Relaxed structures: Ba8Mg

In Ba8Mg, a fraction x of the Ba atoms was replaced by Sr. Every composition used one cell of 9 atoms with 8 of these sites, and the atoms and the lattice relaxed.

Ba8Mg (I4/mmm), relaxed in PBEsol (GPAW):
{"group": "I4/mmm", "cell": {"a": 14.234, "c": 4.762}, "sites": [["Ba", "8h", 0.151, 0.151, 0.5], ["Ba", "8i", 0, 0.3357, 0], ["Mg", "2a", 0, 0, 0]]}

Ba6Sr2Mg (Cm), relaxed in PBEsol (GPAW):
{"group": "Cm", "cell": {"a": 19.835, "b": 4.759, "c": 13.997, "beta": 134.76}, "sites": [["Ba", "2a", 0.1486, 0.5, 0.3015], ["Ba", "2a", 0.164, 0.5, 0.6683], ["Ba", "2a", 0.3323, 0, 0.3307], ["Ba", "2a", 0.346, 0, 0.6938], ["Ba", "2a", 0.3522, 0, 0.006], ["Ba", "2a", 0.4986, 0.5, 0.665], ["Mg", "2a", 0.0033, 0, 0.9974], ["Sr", "2a", 0.0011, 0, 0.3402], ["Sr", "2a", 0.1539, 0.5, 0.9971]]}

Ba3Sr5Mg (Imm2), relaxed in PBEsol (GPAW):
{"group": "Imm2", "cell": {"a": 4.862, "b": 13.528, "c": 13.608}, "sites": [["Ba", "2a", 0, 0, 0.3321], ["Ba", "4d", 0, 0.3298, 0.9992], ["Mg", "2a", 0, 0, 0.0034], ["Sr", "2a", 0, 0, 0.6667], ["Sr", "4d", 0, 0.3446, 0.6563], ["Sr", "4d", 0, 0.3476, 0.3435]]}

Ba2Sr6Mg (Immm), relaxed in PBEsol (GPAW):
{"group": "Immm", "cell": {"a": 4.817, "b": 13.44, "c": 13.626}, "sites": [["Ba", "4g", 0, 0.3279, 0], ["Mg", "2a", 0, 0, 0], ["Sr", "4i", 0, 0, 0.3352], ["Sr", "8l", 0, 0.3473, 0.3419]]}

Sr8Mg (I4/mmm), relaxed in PBEsol (GPAW):
{"group": "I4/mmm", "cell": {"a": 13.596, "c": 4.647}, "sites": [["Mg", "2a", 0, 0, 0], ["Sr", "8h", 0.1547, 0.1547, 0.5], ["Sr", "8i", 0, 0.3338, 0]]}
